Relaxed structures: YC2

A uniaxial stress strained YC2 along [110]. Positive strain is tensile. The atoms and the rest of the lattice relaxed, so that the only stress is the imposed one.

YC2 (I4/mmm), relaxed in PBEsol (GPAW):
{"group": "I4/mmm", "cell": {"a": 3.614, "c": 6.143}, "sites": [["C", "4e", 0, 0, 0.3941], ["Y", "2a", 0, 0, 0]]}

YC2 (I4/mmm), relaxed in PBEsol+SOC (our DFT code):
{"group": "I4/mmm", "cell": {"a": 3.624, "c": 6.15}, "sites": [["C", "4e", 0, 0, 0.3943], ["Y", "2a", 0, 0, 0]]}

YC2 (I4/mmm), -2% uniaxial strain along [110], relaxed in r2SCAN (our DFT code):
{"group": "Fmmm", "cell": {"a": 5.095, "b": 5.224, "c": 6.19}, "sites": [["C", "8i", 0, 0, 0.3955], ["Y", "4a", 0, 0, 0]]}

YC2 (I4/mmm), -2% uniaxial strain along [110], relaxed in PBEsol (GPAW):
{"group": "Fmmm", "cell": {"a": 5.008, "b": 5.133, "c": 6.148}, "sites": [["C", "8i", 0, 0, 0.3941], ["Y", "4a", 0, 0, 0]]}

YC2 (I4/mmm), -2% uniaxial strain along [110], relaxed in PBEsol+SOC (our DFT code):
{"group": "Fmmm", "cell": {"a": 5.022, "b": 5.148, "c": 6.154}, "sites": [["C", "8i", 0, 0, 0.3943], ["Y", "4a", 0, 0, 0]]}

YC2 (I4/mmm), -2% uniaxial strain along [110], relaxed in HSE06 (our DFT code):
{"group": "Fmmm", "cell": {"a": 5.083, "b": 5.209, "c": 6.164}, "sites": [["C", "8i", 0, 0, 0.3956], ["Y", "4a", 0, 0, 0]]}

YC2 (I4/mmm), -2% uniaxial strain along [110], relaxed in LDA (CP2K):
{"group": "Fmmm", "cell": {"a": 4.968, "b": 5.093, "c": 6.091}, "sites": [["C", "8i", 0, 0, 0.3941], ["Y", "4a", 0, 0, 0]]}

YC2 (I4/mmm), -1% uniaxial strain along [110], relaxed in r2SCAN (our DFT code):
{"group": "Fmmm", "cell": {"a": 5.147, "b": 5.211, "c": 6.187}, "sites": [["C", "8i", 0, 0, 0.3955], ["Y", "4a", 0, 0, 0]]}

YC2 (I4/mmm), -1% uniaxial strain along [110], relaxed in PBEsol (GPAW):
{"group": "Fmmm", "cell": {"a": 5.059, "b": 5.122, "c": 6.145}, "sites": [["C", "8i", 0, 0, 0.3941], ["Y", "4a", 0, 0, 0]]}

YC2 (I4/mmm), -1% uniaxial strain along [110], relaxed in PBEsol+SOC (our DFT code):
{"group": "Fmmm", "cell": {"a": 5.074, "b": 5.137, "c": 6.152}, "sites": [["C", "8i", 0, 0, 0.3943], ["Y", "4a", 0, 0, 0]]}

YC2 (I4/mmm), -1% uniaxial strain along [110], relaxed in HSE06 (our DFT code):
{"group": "Fmmm", "cell": {"a": 5.135, "b": 5.198, "c": 6.162}, "sites": [["C", "8i", 0, 0, 0.3955], ["Y", "4a", 0, 0, 0]]}

YC2 (I4/mmm), -1% uniaxial strain along [110], relaxed in LDA (CP2K):
{"group": "Fmmm", "cell": {"a": 5.019, "b": 5.082, "c": 6.088}, "sites": [["C", "8i", 0, 0, 0.3941], ["Y", "4a", 0, 0, 0]]}

YC2 (I4/mmm), +1% uniaxial strain along [110], relaxed in r2SCAN (our DFT code):
{"group": "Fmmm", "cell": {"a": 5.186, "b": 5.251, "c": 6.183}, "sites": [["C", "8i", 0, 0, 0.3955], ["Y", "4a", 0, 0, 0]]}

YC2 (I4/mmm), +1% uniaxial strain along [110], relaxed in PBEsol (GPAW):
{"group": "Fmmm", "cell": {"a": 5.099, "b": 5.162, "c": 6.141}, "sites": [["C", "8i", 0, 0, 0.3941], ["Y", "4a", 0, 0, 0]]}

YC2 (I4/mmm), +1% uniaxial strain along [110], relaxed in PBEsol+SOC (our DFT code):
{"group": "Fmmm", "cell": {"a": 5.114, "b": 5.176, "c": 6.148}, "sites": [["C", "8i", 0, 0, 0.3943], ["Y", "4a", 0, 0, 0]]}

YC2 (I4/mmm), +1% uniaxial strain along [110], relaxed in HSE06 (our DFT code):
{"group": "Fmmm", "cell": {"a": 5.176, "b": 5.239, "c": 6.159}, "sites": [["C", "8i", 0, 0, 0.3955], ["Y", "4a", 0, 0, 0]]}

YC2 (I4/mmm), +1% uniaxial strain along [110], relaxed in LDA (CP2K):
{"group": "Fmmm", "cell": {"a": 5.059, "b": 5.12, "c": 6.083}, "sites": [["C", "8i", 0, 0, 0.3941], ["Y", "4a", 0, 0, 0]]}

YC2 (I4/mmm), +2% uniaxial strain along [110], relaxed in r2SCAN (our DFT code):
{"group": "Fmmm", "cell": {"a": 5.175, "b": 5.303, "c": 6.181}, "sites": [["C", "8i", 0, 0, 0.3954], ["Y", "4a", 0, 0, 0]]}

YC2 (I4/mmm), +2% uniaxial strain along [110], relaxed in PBEsol (GPAW):
{"group": "Fmmm", "cell": {"a": 5.089, "b": 5.213, "c": 6.14}, "sites": [["C", "8i", 0, 0, 0.394], ["Y", "4a", 0, 0, 0]]}

YC2 (I4/mmm), +2% uniaxial strain along [110], relaxed in PBEsol+SOC (our DFT code):
{"group": "Fmmm", "cell": {"a": 5.104, "b": 5.227, "c": 6.146}, "sites": [["C", "8i", 0, 0, 0.3942], ["Y", "4a", 0, 0, 0]]}

YC2 (I4/mmm), +2% uniaxial strain along [110], relaxed in HSE06 (our DFT code):
{"group": "Fmmm", "cell": {"a": 5.166, "b": 5.291, "c": 6.157}, "sites": [["C", "8i", 0, 0, 0.3955], ["Y", "4a", 0, 0, 0]]}

YC2 (I4/mmm), +2% uniaxial strain along [110], relaxed in LDA (CP2K):
{"group": "Fmmm", "cell": {"a": 5.048, "b": 5.171, "c": 6.082}, "sites": [["C", "8i", 0, 0, 0.394], ["Y", "4a", 0, 0, 0]]}

YC2 (I4/mmm), +2% uniaxial strain along [110], other dimensions held, relaxed in r2SCAN (our DFT code):
{"group": "Fmmm", "cell": {"a": 5.199, "b": 5.303, "c": 6.185}, "sites": [["C", "8i", 0, 0, 0.3955], ["Y", "4a", 0, 0, 0]]}

YC2 (I4/mmm), +2% uniaxial strain along [110], other dimensions held, relaxed in PBEsol (GPAW):
{"group": "Fmmm", "cell": {"a": 5.11, "b": 5.213, "c": 6.143}, "sites": [["C", "8i", 0, 0, 0.3941], ["Y", "4a", 0, 0, 0]]}

YC2 (I4/mmm), +2% uniaxial strain along [110], other dimensions held, relaxed in PBEsol+SOC (our DFT code):
{"group": "Fmmm", "cell": {"a": 5.125, "b": 5.227, "c": 6.149}, "sites": [["C", "8i", 0, 0, 0.3943], ["Y", "4a", 0, 0, 0]]}

YC2 (I4/mmm), +2% uniaxial strain along [110], other dimensions held, relaxed in HSE06 (our DFT code):
{"group": "Fmmm", "cell": {"a": 5.187, "b": 5.291, "c": 6.16}, "sites": [["C", "8i", 0, 0, 0.3955], ["Y", "4a", 0, 0, 0]]}

YC2 (I4/mmm), +2% uniaxial strain along [110], other dimensions held, relaxed in LDA (CP2K):
{"group": "Fmmm", "cell": {"a": 5.07, "b": 5.171, "c": 6.086}, "sites": [["C", "8i", 0, 0, 0.3941], ["Y", "4a", 0, 0, 0]]}
